Computed properties of CoAlSi (F-43m)

The starting structure is a calculated one from the Open Quantum Materials Database.

The geometry is from r2SCAN (our DFT code, 500 eV cutoff) under symmetry constraints. Values from PBEsol (our DFT code) follow a separate relaxation.

Computing times, on virtual CPUs of a shared AMD EPYC server
Method | k-points | One run
r2SCAN (our DFT code) | 13×13×13 | 23 s on 1 CPU
PBEsol (our DFT code) | 13×13×13 | 11 s on 1 CPU
r2SCAN+rVV10 (our DFT code) | 13×13×13 | 13 s on 1 CPU
HSE06 (our DFT code) | 11×11×11 | 26 s on 4 CPUs
RPA@r2SCAN (VASP) | n/a | not given
PBEsol+DMFT (w2dynamics) | 20×20×20 | not given
One run is the wall time to compute the 3-atom cell from scratch, at fixed geometry with those k-points, plus any analysis of its bands, orbitals and charges, which differs between methods. The RPA's time for a cell covers about twenty starts of its program, on the primitive cell and several k-meshes, which count as one run. DMFT's k-points and times are for primitive cells, which can have fewer atoms, and one run covers its bands and all the iterations of its loop.

The properties listed below are for a state with no moment on Co. The plasma energy is the unscreened one, from the bands' slopes on the Fermi surface, which was sampled on a fine grid of its own, and not on the k-mesh. It is not the plasmon's energy, which is shifted by transitions between bands. Among metals that have been measured, Drude fits to optical data mostly come within 10% of such values for simple and noble metals. They are up to about 40% lower for transition metals and their compounds, and lower still for strongly correlated ones. The resistivity is only the part that phonons cause in a perfect, ordered crystal, by the Boltzmann equation with harmonic phonons and no thermal expansion. ABINIT's is scaled to our DFT code's PBEsol plasma energy. In tests, half of 74 compounds measured 1.1 to 2 times r2SCAN's value, or 1.2 to 2.1 times PBEsol's, in part from their defects. A quarter measured more, carbides often several times as much, and a few about a third less than was computed.

The crystal is cubic (F-43m). Its primitive cell in POSCAR format:
CoAlSi
1.0
0 2.727 2.727
2.727 0 2.727
2.727 2.727 0
Al Si Co
1 1 1
Direct
0.75 0.75 0.75
0.25 0.25 0.25
0 0 0

Formation energy (eV/atom): r2SCAN gives −0.338, PBEsol gives −0.459
Volume per atom (Å³): r2SCAN gives 13.52, PBEsol gives 13.47
Resistivity from phonons at 300 K (mean over directions), in μΩ cm: r2SCAN gives 17.9, PBEsol gives 15.6
Drude plasma energy (mean over directions), in eV: r2SCAN gives 6.80, PBEsol gives 6.73

It has no band gap in r2SCAN, and the states at the Fermi level are mainly Co d and Si p. It has none in HSE06 either. Dynamical mean-field theory (PBEsol+DMFT in w2dynamics; U = 7.3 eV and J = 0.88 eV on Co d) describes the paramagnet at 600 K. Such results depend on U and J. The paramagnet is a Fermi liquid. It has a mass enhancement of 1.2 and no large unscreened d moment.

At 0 K, r2SCAN finds no imaginary vibration in a supercell of 192 atoms. The RPA's numerical error is about 5 meV per atom in a crystal with a clear gap and 15 in one without, or at times three times that, so it doesn't resolve smaller differences. Its formation energies count from magnetic elements whose own energies can be 0.1 to 0.2 eV per atom off. In RPA@r2SCAN (VASP), at the r2SCAN geometry, this crystal's formation energy from the elements is −0.277 eV/atom.